Crystal record: ZnPbS2 (P4mm)

ZnPbS2 was modelled from CdSnS2 (P4mm; itself made from SnO by substitution) by replacing Cd by Zn, then replacing Sn by Pb.

Method
Quantum ESPRESSO relaxed the cell in rev-vdW-DF2, with SPMS 1.0 norm-conserving PBE pseudopotentials, cutoffs of 60 Ry for the orbitals and 240 Ry for the density, and Gaussian smearing of 0.1 eV. That geometry also served for r2SCAN (GPAW). A copy was also relaxed with LDA (VASP).

Computing times, on virtual CPUs of a shared server
Method | k-points | One run
rev-vdW-DF2 (Quantum ESPRESSO) | 8×8×10 | 1.9 min on 4 CPUs
LDA (VASP) | 8×8×10 | not given
r2SCAN (GPAW) | 8×8×10 | not given
One run is the wall time to compute the 4-atom cell from scratch, at fixed geometry with those k-points, plus any analysis of its bands, orbitals and charges, which differs between methods.

A machine-learned potential finds that this structure, once disturbed, distorts and gains at least 174 meV per atom. The density of states is a broadened average over interpolated bands, and can be 20% or more from the value at the Fermi level itself. The orbitals' densities at the program's own Fermi level add up to more than the rev-vdW-DF2 density of states. Two such values in three are over 10% too low, and some by half. The formation energy's elemental references include the S8 molecule. The Fermi velocity is from interpolated bands, which at times puts it 10 to 20% too low.

Structure
data_ZnPbS2
_symmetry_space_group_name_H-M 'P4mm'
_symmetry_Int_Tables_number 99
_cell_length_a 4.838
_cell_length_b 4.838
_cell_length_c 3.857
_cell_angle_alpha 90
_cell_angle_beta 90
_cell_angle_gamma 90
loop_
_atom_site_label
_atom_site_fract_x
_atom_site_fract_y
_atom_site_fract_z
S1 0 0.5 0.8962
Zn1 0.5 0.5 0.8767
Pb1 0 0 0.331

Properties
Property | Method and value
Formation energy (eV/atom) | rev-vdW-DF2 gives −0.452
Volume per atom (Å³) | rev-vdW-DF2 gives 22.57, LDA gives 21.24
Density of states at E_F (states/eV per atom) | rev-vdW-DF2 gives 0.15, r2SCAN gives 0.08, LDA gives 0.14
Mean Fermi velocity (10⁵ m/s) | rev-vdW-DF2 gives 4.8

It has no band gap in rev-vdW-DF2, and the states at the Fermi level are mainly S p.

Stability
At 0 K, local-orbital optB88-vdW in the program CP2K finds no imaginary vibration at the zone centre.